Computed properties of TiZn5Sb (P4/mmm)

This crystal was modelled from TiPd5Sb (P4/mmm) by replacing Pd by Zn.

Method
Our DFT code relaxed the cell in r2SCAN, with our DFT code's soft PAW datasets, plane waves to 500 eV, Gaussian smearing of 0.1 eV. A copy was also relaxed with the hybrid HSE06 (our DFT code) and PBEsol (our DFT code).

Computing times, on virtual CPUs of a shared AMD EPYC server
Method | k-points | One run
r2SCAN (our DFT code) | 9×9×5 | 22 s on 1 CPU
PBEsol (our DFT code) | 9×9×5 | 27 s on 1 CPU
LAK (VASP) | 9×9×5 | not given
HSE06 (our DFT code) | 7×7×4 | 46 s on 4 CPUs
PBEsol+DMFT (w2dynamics) | 10×10×6 | not given
One run is the wall time to compute the 7-atom cell from scratch, at fixed geometry with those k-points, plus any analysis of its bands, orbitals and charges, which differs between methods. DMFT's k-points and times are for primitive cells, which can have fewer atoms, and one run covers its bands and all the iterations of its loop.

The resistivity is only the part that phonons cause in a perfect, ordered crystal, by the Boltzmann equation with harmonic phonons and no thermal expansion. In tests, half of 74 compounds measured 1.1 to 2 times r2SCAN's value, or 1.2 to 2.1 times PBEsol's, in part from their defects. A quarter measured more, carbides often several times as much, and a few about a third less than was computed. The mean over directions is the inverse of the mean conductivity, and is near a polycrystal's value. HSE06 tends to make a metal's bands too wide and its moments too large, so a GGA is often nearer to measurement. The density of states is a broadened average over interpolated bands, and can be 20% or more from the value at the Fermi level itself.

Structure
The crystal is tetragonal, P4/mmm (No. 123), with a = 3.856 Å, c = 8.114 Å. Its sites are Ti 1a (0, 0, 0); Zn 1c (1/2, 1/2, 0), 4i (0, 1/2, 0.245); Sb 1d (1/2, 1/2, 1/2).

Properties
Property | r2SCAN | HSE06 | PBEsol
Formation energy (eV/atom) | −0.062 | −0.041 | −0.055
Volume per atom (Å³) | 17.24 | 17.68 | 16.90
Resistivity from phonons at 300 K (mean over directions), in μΩ cm | 28.3 | n/a | 25.3
Bulk modulus (GPa) | n/a | n/a | 87
Density of states at E_F (states/eV per atom) | 0.52 | 0.44 | 0.55

It has no band gap in r2SCAN. It has none in HSE06 either. Dynamical mean-field theory (PBEsol+DMFT in w2dynamics; U = 3.7 eV and J = 0.57 eV on Ti d; a static U of 2 eV on Sb p) describes the paramagnet at 600 K. Such results depend on U and J, and some true Mott insulators stay metals. The paramagnet is a Fermi liquid. It has a mass enhancement of 1.3 and no large unscreened d moment.

Stability
At 0 K, r2SCAN finds no imaginary vibration in a supercell of 126 atoms, though the machine-learned potential PET-OMat-S finds it unstable against strain.